Computed properties of TiIr2In (P4/mmm)

TiIr2In was derived from ScIr2In (P4/mmm) by replacing Sc by Ti.

Structure relaxed by r2SCAN in our DFT code. Relaxed separately: PBEsol (our DFT code).

Computing times, on virtual CPUs of a shared AMD EPYC server
Method | k-points | One run
r2SCAN (our DFT code) | 8×8×10 | 22 s on 1 CPU
PBEsol (our DFT code) | 8×8×10 | 23 s on 1 CPU
rMS-RPBEl (VASP) | 8×8×10 | not given
TPSS (VASP) | 8×8×10 | not given
HSE06 (our DFT code) | 7×7×8 | 94 s on 2 CPUs
HISS+SOC (our DFT code) | 7×7×8 | 2.6 min on 8 CPUs
PBEsol+DMFT (w2dynamics) | 16×12×12 | not given
One run is the wall time to compute the 4-atom cell from scratch, at fixed geometry with those k-points, plus any analysis of its bands, orbitals and charges, which differs between methods. DMFT's k-points and times are for primitive cells, which can have fewer atoms, and one run covers its bands and all the iterations of its loop.

The plasma energy is the unscreened one, from the bands' slopes on the Fermi surface, which was sampled on a fine grid of its own, and not on the k-mesh. It is not the plasmon's energy, which is shifted by transitions between bands. Among metals that have been measured, Drude fits to optical data mostly come within 10% of such values for simple and noble metals. They are up to about 40% lower for transition metals and their compounds, and lower still for strongly correlated ones. The mean over directions is a root mean square, and can be far from the value in any one direction: here the values in the basal plane and along c differ by a factor of up to 3.6. Spin-orbit coupling can matter with Ir: in tests on metals with 5d elements, it lowered the plasma energy by 5% typically and 17% at most. The product ρλ of resistivity and mean free path follows from the Fermi surface alone, which was sampled on a fine grid of its own, and not on the k-mesh. It assumes one mean free path λ for all electrons, and gives neither ρ nor λ by itself. The smaller it is, the less resistivity a thin film's or wire's surfaces add. As a guide to real films it is rough: among metals that have been measured, fits to resistivity against thickness match it for some, and are larger for most, at times tenfold. The mean over directions is a harmonic one, and can be far from the value in any one direction: here the values in the basal plane and along c differ by a factor of up to 9.7. Spin-orbit coupling can matter with Ir: in tests on W and Pt, it raised ρλ by 10 to 25%.

data_TiIr2In
_symmetry_space_group_name_H-M 'P4/mmm'
_symmetry_Int_Tables_number 123
_cell_length_a 4.2
_cell_length_b 4.2
_cell_length_c 3.578
_cell_angle_alpha 90
_cell_angle_beta 90
_cell_angle_gamma 90
loop_
_atom_site_label
_atom_site_fract_x
_atom_site_fract_y
_atom_site_fract_z
Ti1 0 0 0
In1 0.5 0.5 0
Ir1 0 0.5 0.5

At 0 K, PBEsol finds an imaginary vibration in a supercell of 144 atoms, which may only come from too few k-points, though PBEsol in the program VASP finds no imaginary vibration at the zone centre.

Property | r2SCAN | PBEsol
Formation energy (eV/atom) | −0.559 | −0.459
Volume per atom (Å³) | 15.78 | 15.54
Drude plasma energy (mean over directions), in eV | 4.19 | 4.09
Resistivity times mean free path, ρλ (mean over directions), in 10⁻¹⁶ Ω m² | 15.0 | 14.4

It has no band gap in r2SCAN, and the states at the Fermi level are mainly Ti d and Ir d. It has none in HSE06 or HISS+SOC either. Local-orbital vdW-DF2 in the program SIESTA disagrees on the volume per atom, giving 17.36 Å³. Dynamical mean-field theory (PBEsol+DMFT in w2dynamics; U = 3.7 eV and J = 0.57 eV on Ti d) describes the paramagnet at 600 K. Such results depend on U and J. The paramagnet is a Fermi liquid. It has a mass enhancement of 1.1 and no large unscreened d moment.